Relaxed structures: Y5Ge3

The amount of Co in Y5Ge3 was varied, by putting it in place of one Ge atom in cells of 32 and 16 atoms. In each cell the atoms and the lattice relaxed.

Y5Ge3 (P63/mcm), relaxed in LDA (CP2K):
{"group": "P6_3/mcm", "cell": {"a": 8.346, "c": 6.265}, "sites": [["Ge", "6g", 0, 0.3941, 0.75], ["Y", "4d", "1/3", "2/3", 0], ["Y", "6g", 0, 0.2426, 0.25]]}

Co substituting for Ge in Y5Ge3 (P63/mcm), 8.33% Co, relaxed in r2SCAN (our DFT code):
{"group": "Amm2", "cell": {"a": 12.898, "b": 14.759, "c": 8.419}, "sites": [["Co", "2b", 0.5, 0, 0.5989], ["Ge", "2a", 0, 0, 0.6042], ["Ge", "4c", 0.2571, 0, 0.3972], ["Ge", "4d", 0, 0.1963, 0.197], ["Ge", "4e", 0.5, 0.1942, 0.1947], ["Ge", "8f", 0.2469, 0.1973, 0.804], ["Y", "2a", 0, 0, 0.241], ["Y", "2b", 0.5, 0, 0.2646], ["Y", "4c", 0.2516, 0, 0.7523], ["Y", "4d", 0, 0.1217, 0.8776], ["Y", "4e", 0.5, 0.1168, 0.8663], ["Y", "8f", 0.1244, 0.1664, 0.4995], ["Y", "8f", 0.2514, 0.1214, 0.1212], ["Y", "8f", 0.3763, 0.1682, 0.5056]]}

Co substituting for Ge in Y5Ge3 (P63/mcm), 8.33% Co, relaxed in PBEsol (our DFT code):
{"group": "Amm2", "cell": {"a": 12.664, "b": 14.613, "c": 8.351}, "sites": [["Co", "2b", 0.5, 0, 0.5991], ["Ge", "2a", 0, 0, 0.6035], ["Ge", "4c", 0.2549, 0, 0.3972], ["Ge", "4d", 0, 0.1969, 0.1974], ["Ge", "4e", 0.5, 0.195, 0.1952], ["Ge", "8f", 0.2475, 0.1979, 0.8038], ["Y", "2a", 0, 0, 0.2407], ["Y", "2b", 0.5, 0, 0.2617], ["Y", "4c", 0.2508, 0, 0.7527], ["Y", "4d", 0, 0.1215, 0.8777], ["Y", "4e", 0.5, 0.1171, 0.8672], ["Y", "8f", 0.1247, 0.1666, 0.4996], ["Y", "8f", 0.2515, 0.1214, 0.1212], ["Y", "8f", 0.3759, 0.167, 0.5055]]}

Co substituting for Ge in Y5Ge3 (P63/mcm), 8.33% Co, relaxed in r2SCAN+SOC (our DFT code):
{"group": "Amm2", "cell": {"a": 12.898, "b": 14.759, "c": 8.418}, "sites": [["Co", "2b", 0.5, 0, 0.599], ["Ge", "2a", 0, 0, 0.6042], ["Ge", "4c", 0.2571, 0, 0.3972], ["Ge", "4d", 0, 0.1963, 0.1971], ["Ge", "4e", 0.5, 0.1943, 0.1947], ["Ge", "8f", 0.247, 0.1973, 0.804], ["Y", "2a", 0, 0, 0.2411], ["Y", "2b", 0.5, 0, 0.2645], ["Y", "4c", 0.2516, 0, 0.7523], ["Y", "4d", 0, 0.1217, 0.8776], ["Y", "4e", 0.5, 0.1168, 0.8663], ["Y", "8f", 0.1244, 0.1665, 0.4995], ["Y", "8f", 0.2514, 0.1214, 0.1212], ["Y", "8f", 0.3763, 0.1682, 0.5056]]}

Co substituting for Ge in Y5Ge3 (P63/mcm), 8.33% Co, relaxed in HSE06 (our DFT code):
{"group": "Amm2", "cell": {"a": 12.868, "b": 14.772, "c": 8.408}, "sites": [["Co", "2b", 0.5, 0, 0.5969], ["Ge", "2a", 0, 0, 0.6044], ["Ge", "4c", 0.2582, 0, 0.399], ["Ge", "4d", 0, 0.1965, 0.1979], ["Ge", "4e", 0.5, 0.1942, 0.1947], ["Ge", "8f", 0.2467, 0.1976, 0.8035], ["Y", "2a", 0, 0, 0.2409], ["Y", "2b", 0.5, 0, 0.2655], ["Y", "4c", 0.2508, 0, 0.7533], ["Y", "4d", 0, 0.1215, 0.8783], ["Y", "4e", 0.5, 0.1157, 0.8647], ["Y", "8f", 0.1241, 0.1663, 0.4998], ["Y", "8f", 0.2514, 0.1208, 0.1208], ["Y", "8f", 0.3761, 0.1695, 0.505]]}

Co substituting for Ge in Y5Ge3 (P63/mcm), 16.7% Co, relaxed in r2SCAN (our DFT code):
16
Lattice="-0.0031 0 6.5169 8.3712 0 -0.0038 -4.1856 7.3069 0.0019" pbc="T T T"
Y 4.215 2.625 0.019
Y 0.029 4.689 0.02
Co 4.897 0.004 1.222
Y 2.065 0.004 1.444
Y 7.245 1.728 1.748
Y 3.059 5.586 1.749
Ge 1.622 2.876 1.768
Ge 5.807 4.438 1.766
Y 4.206 2.17 3.21
Y 0.02 5.144 3.212
Y 1.023 1.798 4.804
Ge -1.643 2.913 4.787
Ge 2.543 4.401 4.786
Y 5.208 5.516 4.802
Y 6.331 0.004 5.206
Ge 3.39 0.004 5.261

Co substituting for Ge in Y5Ge3 (P63/mcm), 16.7% Co, relaxed in PBEsol (our DFT code):
16
Lattice="0.0077 0 6.3827 8.3 0 0.0101 -4.15 7.2316 -0.005" pbc="T T T"
Y 4.177 2.607 0.016
Y 0.027 4.631 0.011
Co 4.847 0.003 1.172
Y 2.034 0.003 1.446
Y 7.195 1.711 1.715
Y 3.045 5.527 1.71
Ge 1.618 2.859 1.752
Ge 5.768 4.38 1.757
Y 0.023 5.107 3.15
Y 4.173 2.131 3.155
Y 1.022 1.771 4.731
Ge -1.62 2.897 4.658
Ge 2.53 4.342 4.663
Y -3.128 5.468 4.726
Y 6.284 0.003 5.087
Ge 3.374 0.003 5.184

Co substituting for Ge in Y5Ge3 (P63/mcm), 16.7% Co, relaxed in r2SCAN+SOC (our DFT code):
16
Lattice="-0.003 0 6.5173 8.3718 0 -0.0038 -4.1859 7.3064 0.0019" pbc="T T T"
Y 4.215 2.624 0.019
Y 0.029 4.689 0.021
Co 4.898 0.003 1.222
Y 2.064 0.003 1.444
Y 7.245 1.728 1.748
Y 3.059 5.585 1.75
Ge 1.622 2.876 1.768
Ge 5.808 4.437 1.766
Y 4.206 2.169 3.21
Y 0.021 5.145 3.212
Y 1.023 1.798 4.804
Ge -1.642 2.913 4.788
Ge 2.543 4.401 4.786
Y 5.209 5.515 4.802
Y 6.332 0.003 5.207
Ge 3.39 0.003 5.262

Co substituting for Ge in Y5Ge3 (P63/mcm), 16.7% Co, relaxed in HSE06 (our DFT code):
16
Lattice="0.0037 0 6.4815 8.3766 0 0.0049 -4.1883 7.3232 -0.0025" pbc="T T T"
Y 4.21 2.63 0.021
Y 0.021 4.7 0.018
Co 4.878 0.004 1.22
Y 2.065 0.004 1.454
Y 7.259 1.732 1.743
Y 3.071 5.599 1.741
Ge 1.629 2.884 1.756
Ge 5.818 4.446 1.758
Y 4.224 2.173 3.193
Y 0.035 5.157 3.19
Y 1.023 1.797 4.793
Ge -1.637 2.922 4.758
Ge 2.551 4.408 4.76
Y 5.211 5.534 4.796
Ge 3.4 0.004 5.237
Y 6.34 0.004 5.168

Co substituting for Ge in Y5Ge3 (P63/mcm), 16.7% Co, relaxed in LDA (CP2K):
16
Lattice="0.012 0 6.3054 8.2249 0 0.0156 -4.1125 7.1537 -0.0078" pbc="T T T"
Y 4.137 2.581 0.018
Y 0.024 4.58 0.01
Co 4.806 0.003 1.166
Y 2.004 0.003 1.435
Y 7.134 1.689 1.695
Ge 1.604 2.832 1.736
Ge 5.717 4.328 1.743
Y 3.021 5.472 1.687
Y 4.136 2.091 3.119
Y 0.024 5.07 3.111
Ge -1.601 2.867 4.596
Ge 2.511 4.294 4.604
Y 1.017 1.748 4.678
Y -3.095 5.412 4.67
Y 6.237 0.003 5.017
Ge 3.348 0.003 5.131
